Crystal record: CaScSb (I4/mmm)

This crystal was built from CaMgSb (I4/mmm) by replacing Mg by Sc.

r2SCAN: meta-GGA DFT (VASP), gave the structure
PBEsol: plane-wave DFT (VASP), relaxed for itself

Computing times, on virtual CPUs of a shared Intel Xeon server
Method | k-points | One run
r2SCAN (VASP) | 9×9×9 | 4.1 min on 2 CPUs
PBEsol (VASP) | 9×9×9 | 3 min on 1 CPU
LAK (VASP) | 9×9×9 | 9.3 min on 1 CPU
MS-PBEl (VASP) | 9×9×9 | 2.1 min on 4 CPUs
HSE12s (VASP) | 5×5×5 | 35 min on 16 CPUs
One run is the wall time to compute the 6-atom cell from scratch, at fixed geometry with those k-points, plus any analysis of its bands, orbitals and charges, which differs between methods.

The thermal expansion is from quasi-harmonic theory to first order, for the perfect crystal. Against 74 measured crystals, r2SCAN's mean coefficient was typically 10% off, and one time in ten 30% or more. PBEsol's was no worse, at 9% and 21%. The phonons were computed in supercells, with k-meshes of their own and a smearing of 0.3 eV. The learned potential's expansion is only a rough guide: typically 10% off PBEsol's, and at times a third or more. A metal's electrons add a small part, which the learned potential leaves out. The heat capacity is that of harmonic phonons and any free electrons at the static lattice, with the work of expansion. Against 65 measured crystals, the heat capacity in r2SCAN or PBEsol was typically 1.5% off, and one time in ten 5% or more.

Formation energy (eV/atom): r2SCAN gives −0.968, PBEsol gives −0.859
Volume per atom (Å³): r2SCAN gives 27.71, PBEsol gives 26.69
Mean linear thermal expansion coefficient at 300 K (10⁻⁶/K): r2SCAN gives 12.0, PBEsol gives 12.1
Heat capacity at constant pressure at 300 K (J/(K·mol of atoms)): r2SCAN gives 24.9, PBEsol gives 25.0

It has no band gap in r2SCAN, and the states at the Fermi level are mainly Sc d.

At 0 K, r2SCAN finds no imaginary vibration at the zone centre.

data_CaScSb
_symmetry_space_group_name_H-M 'I4/mmm'
_symmetry_Int_Tables_number 139
_cell_length_a 4.535
_cell_length_b 4.535
_cell_length_c 16.168
_cell_angle_alpha 90
_cell_angle_beta 90
_cell_angle_gamma 90
loop_
_atom_site_label
_atom_site_fract_x
_atom_site_fract_y
_atom_site_fract_z
Sc1 0 0.5 0
Ca1 0 0 0.1714
Sb1 0 0 0.3719